Relaxed structures: TaWS2Se2

One point defect at a time was put into TaWS2Se2: S-on-Se antisite (next to 3 W); S-on-W antisite; Se-on-W antisite. The perfect cell has 24 atoms. Its lattice was held, and the atoms relaxed.

TaWS2Se2 (P3m1), relaxed in LDA (SIESTA):
{"group": "P3m1", "cell": {"a": 3.27, "c": 12.226}, "sites": [["S", "1a", 0, 0, 0.3844], ["S", "1c", "2/3", "1/3", 0.6131], ["Se", "1a", 0, 0, 0.1222], ["Se", "1c", "2/3", "1/3", 0.8808], ["Ta", "1a", 0, 0, 0.7377], ["W", "1c", "2/3", "1/3", 0.2618]]}

A neutral S-on-Se antisite (next to 3 W) in TaWS2Se2 (P3m1), 24-atom cell, relaxed in r2SCAN+D3(BJ) (VASP):
{"group": "P3m1", "cell": {"a": 6.62, "c": 12.645}, "sites": [["S", "1a", 0, 0, 0.1391], ["S", "1a", 0, 0, 0.3798], ["S", "1b", "1/3", "2/3", 0.6192], ["S", "3d", 0.3327, 0.1664, 0.6182], ["S", "3d", 0.5003, 0.0005, 0.3769], ["Se", "1b", "1/3", "2/3", 0.8752], ["Se", "3d", 0.3328, 0.1664, 0.8764], ["Se", "3d", 0.5, 0, 0.1265], ["Ta", "1a", 0, 0, 0.7393], ["Ta", "3d", 0.5011, 0.0023, 0.7393], ["W", "1b", "1/3", "2/3", 0.2589], ["W", "3d", 0.3297, 0.1648, 0.2588]]}

A neutral S-on-Se antisite (next to 3 W) in TaWS2Se2 (P3m1), 24-atom cell, relaxed in rev-vdW-DF2 (VASP):
{"group": "P3m1", "cell": {"a": 6.62, "c": 12.642}, "sites": [["S", "1a", 0, 0, 0.1378], ["S", "1a", 0, 0, 0.3811], ["S", "1b", "1/3", "2/3", 0.6173], ["S", "3d", 0.3332, 0.1666, 0.6169], ["S", "3d", 0.5003, 0.0006, 0.3782], ["Se", "1b", "1/3", "2/3", 0.8774], ["Se", "3d", 0.3329, 0.1664, 0.878], ["Se", "3d", 0.5, 0, 0.1248], ["Ta", "1a", 0, 0, 0.7391], ["Ta", "3d", 0.5005, 0.0009, 0.7393], ["W", "1b", "1/3", "2/3", 0.259], ["W", "3d", 0.3297, 0.1648, 0.2589]]}

A neutral S-on-Se antisite (next to 3 W) in TaWS2Se2 (P3m1), 24-atom cell, relaxed in LDA (SIESTA):
{"group": "P3m1", "cell": {"a": 6.54, "c": 12.226}, "sites": [["S", "1a", 0, 0, 0.1354], ["S", "1a", 0, 0, 0.3857], ["S", "1b", "1/3", "2/3", 0.6137], ["S", "3d", 0.3333, 0.1666, 0.6133], ["S", "3d", 0.5002, 0.0003, 0.3822], ["Se", "1b", "1/3", "2/3", 0.8808], ["Se", "3d", 0, 0.5, 0.1205], ["Se", "3d", 0.3327, 0.1663, 0.8814], ["Ta", "1a", 0, 0, 0.7378], ["Ta", "3d", 0.5004, 0.0008, 0.7381], ["W", "1b", "1/3", "2/3", 0.2601], ["W", "3d", 0.3291, 0.1645, 0.2599]]}

A neutral S-on-W antisite in TaWS2Se2 (P3m1), 24-atom cell, relaxed in r2SCAN+D3(BJ) (VASP):
{"group": "P3m1", "cell": {"a": 6.62, "c": 12.645}, "sites": [["S", "1a", 0, 0, 0.3845], ["S", "1b", "1/3", "2/3", 0.2008], ["S", "1b", "1/3", "2/3", 0.6234], ["S", "3d", 0.3294, 0.1647, 0.6176], ["S", "3d", 0.5018, 0.0036, 0.3827], ["Se", "1a", 0, 0, 0.1418], ["Se", "1b", "1/3", "2/3", 0.8731], ["Se", "3d", 0.3317, 0.1659, 0.8773], ["Se", "3d", 0.5144, 0.0287, 0.1235], ["Ta", "1a", 0, 0, 0.7396], ["Ta", "3d", 0.5054, 0.0108, 0.7395], ["W", "3d", 0.3476, 0.1738, 0.2718]]}

A neutral S-on-W antisite in TaWS2Se2 (P3m1), 24-atom cell, relaxed in rev-vdW-DF2 (VASP):
{"group": "P3m1", "cell": {"a": 6.62, "c": 12.642}, "sites": [["S", "1a", 0, 0, 0.2069], ["S", "1a", 0, 0, 0.6196], ["S", "1c", "2/3", "1/3", 0.3852], ["S", "3d", 0.1684, 0.3368, 0.3838], ["S", "3d", 0.5005, 0.001, 0.6167], ["Se", "1a", 0, 0, 0.8776], ["Se", "1c", "2/3", "1/3", 0.139], ["Se", "3d", 0.181, 0.3619, 0.1215], ["Se", "3d", 0.5006, 0.0012, 0.8782], ["Ta", "1c", "2/3", "1/3", 0.7389], ["Ta", "3d", 0.168, 0.3361, 0.7397], ["W", "3d", 0.0141, 0.507, 0.271]]}

A neutral S-on-W antisite in TaWS2Se2 (P3m1), 24-atom cell, relaxed in LDA (SIESTA):
{"group": "P3m1", "cell": {"a": 6.54, "c": 12.226}, "sites": [["S", "1a", 0, 0, 0.22], ["S", "1a", 0, 0, 0.6149], ["S", "1c", "2/3", "1/3", 0.3893], ["S", "3d", 0.1677, 0.3354, 0.3873], ["S", "3d", 0.5004, 0.0008, 0.6122], ["Se", "1a", 0, 0, 0.8804], ["Se", "1c", "2/3", "1/3", 0.1342], ["Se", "3d", 0.178, 0.356, 0.1186], ["Se", "3d", 0.5006, 0.0012, 0.8807], ["Ta", "1c", "2/3", "1/3", 0.7368], ["Ta", "3d", 0.1677, 0.3354, 0.7376], ["W", "3d", 0.0126, 0.5063, 0.2717]]}

A neutral Se-on-W antisite in TaWS2Se2 (P3m1), 24-atom cell, relaxed in r2SCAN+D3(BJ) (VASP):
24
Lattice="6.6196 0 0 -3.3098 5.7328 0 0 0 12.6454" pbc="T T T"
Se -1.618 2.84 1.644
Se 1.734 2.94 1.577
Se 3.281 5.62 1.577
Se 0.088 5.677 1.565
W 4.96 0.855 3.288
W 3.336 3.802 3.311
W 0.081 3.868 3.288
Se 1.04 1.305 3.356
S 0.041 5.704 4.746
S -1.629 2.846 4.774
S 1.728 2.997 4.879
S 3.229 5.596 4.879
S 1.679 0.936 7.826
S 4.947 0.952 7.779
S -0.011 3.831 7.779
S 3.326 3.808 7.843
Ta 6.589 0.037 9.327
Ta -1.594 2.826 9.334
Ta 1.604 2.867 9.327
Ta 0.044 5.702 9.344
Se 1.668 0.943 11.044
Se 3.32 3.811 11.021
Se 4.969 0.949 11.091
Se 0.004 3.814 11.091

A neutral Se-on-W antisite in TaWS2Se2 (P3m1), 24-atom cell, relaxed in rev-vdW-DF2 (VASP):
24
Lattice="6.6197 0 0 -3.3099 5.7329 0 0 0 12.6421" pbc="T T T"
Se 1.732 2.95 1.545
Se 3.271 5.617 1.545
Se -1.61 2.835 1.619
Se 0.071 5.687 1.551
W 4.958 0.857 3.291
W 3.348 3.795 3.31
W 0.077 3.869 3.291
Se 1.048 1.301 3.36
S -1.621 2.842 4.793
S 0.029 5.711 4.763
S 1.731 3.012 4.905
S 3.217 5.587 4.905
S 1.667 0.943 7.794
S 4.967 0.949 7.774
S 0.003 3.816 7.774
S 3.321 3.81 7.794
Ta -0.003 0.005 9.327
Ta -1.635 2.85 9.329
Ta 1.645 2.859 9.327
Ta 0.021 5.715 9.332
Se 1.665 0.945 11.073
Se 4.972 0.948 11.089
Se 0.006 3.812 11.089
Se 3.319 3.811 11.07

A neutral Se-on-W antisite in TaWS2Se2 (P3m1), 24-atom cell, relaxed in LDA (SIESTA):
24
Lattice="6.5398 0 0 -3.2699 5.6636 0 0 0 12.2257" pbc="T T T"
Se 1.712 2.92 1.43
Se 3.228 5.545 1.43
Se -1.583 2.797 1.522
Se 0.059 5.624 1.461
W 4.903 0.844 3.205
W 0.081 3.82 3.205
W 3.305 3.75 3.217
Se 1.071 1.265 3.268
S -1.599 2.806 4.686
S 0.036 5.638 4.673
S 1.72 2.993 4.814
S 3.169 5.501 4.814
S 1.642 0.935 7.478
S 4.904 0.936 7.472
S 0.002 3.773 7.472
S 3.274 3.768 7.492
Ta 0.002 0.011 9.002
Ta -1.619 2.818 9.001
Ta 1.622 2.817 9.002
Ta 0.006 5.655 9.004
Se 3.276 3.767 10.739
Se 1.641 0.936 10.754
Se 4.907 0.939 10.757
Se 0.001 3.769 10.757
